Crystal record: Sn4Zr4CN (C2/m)

Sn4Zr4CN was modelled from Hf2Zr2N (P-3m1) by replacing 50% of the N by C in an ordered pattern, then replacing Hf by Sn.

Method
Structure relaxed by PBEsol in a DFT program. Also run on that structure: the hybrid HSE06. Relaxed separately: the machine-learned potential PET-OMat-S.

Computing times, on virtual CPUs of a shared AMD EPYC server
Method | k-points | One run
PBEsol | 9×6×9 | 2 min on 1 CPU
r2SCAN | 9×6×9 | 1.8 min on 1 CPU
HSE06 | 9×6×9 | 2.7 min on 16 CPUs
HSE12s | 9×6×9 | 2.5 min on 16 CPUs
PET-OMat-S | n/a | under 1 s on 1 CPU
One run is the wall time to compute the 10-atom cell from scratch, at fixed geometry with those k-points, plus any analysis of its bands, orbitals and charges, which differs between methods.

A machine-learned potential finds that this structure, once disturbed, distorts and gains at least 120 meV per atom. The formation energy's elemental references include diamond-cubic C. HSE06 tends to make a metal's bands too wide and its moments too large, so a GGA is often nearer to measurement. The density of states is a broadened average over interpolated bands, and can be 20% or more from the value at the Fermi level itself.

Structure
The crystal is monoclinic (C2/m). Its primitive cell in POSCAR format:
Sn4Zr4CN
1.0
-3.2646 0 0
0 5.6182 -0.0115
1.6323 -2.7878 -10.3225
C N Zr Sn
1 1 4 4
Direct
0 0 0
0.5 0.5 0
0.6911 0.0255 0.3823
0.1896 0.5192 0.3792
0.3089 0.9745 0.6177
0.8104 0.4808 0.6208
0.9291 0.2597 0.8583
0.4308 0.7661 0.8615
0.0709 0.7403 0.1417
0.5692 0.2339 0.1385

Properties
Formation energy (eV/atom): PBEsol gives 0.210, PET-OMat-S gives 0.294
Volume per atom (Å³): PBEsol gives 18.94, PET-OMat-S gives 19.67
Bulk modulus (GPa): PET-OMat-S gives 94
Density of states at E_F (states/eV per atom): PBEsol gives 0.82, HSE06 gives 0.62
Highest phonon at Γ (cm⁻¹): PBEsol gives 446, PET-OMat-S gives 405

It has no band gap in PBEsol, and the states at the Fermi level are mainly Zr d. It has none in HSE06 or HSE12s either.

Stability
At 0 K, PBEsol finds no imaginary vibration at the zone centre, though PET-OMat-S finds it unstable, with imaginary vibration at the zone centre (down to 93i cm⁻¹). In PBEsol it is unstable against its elements.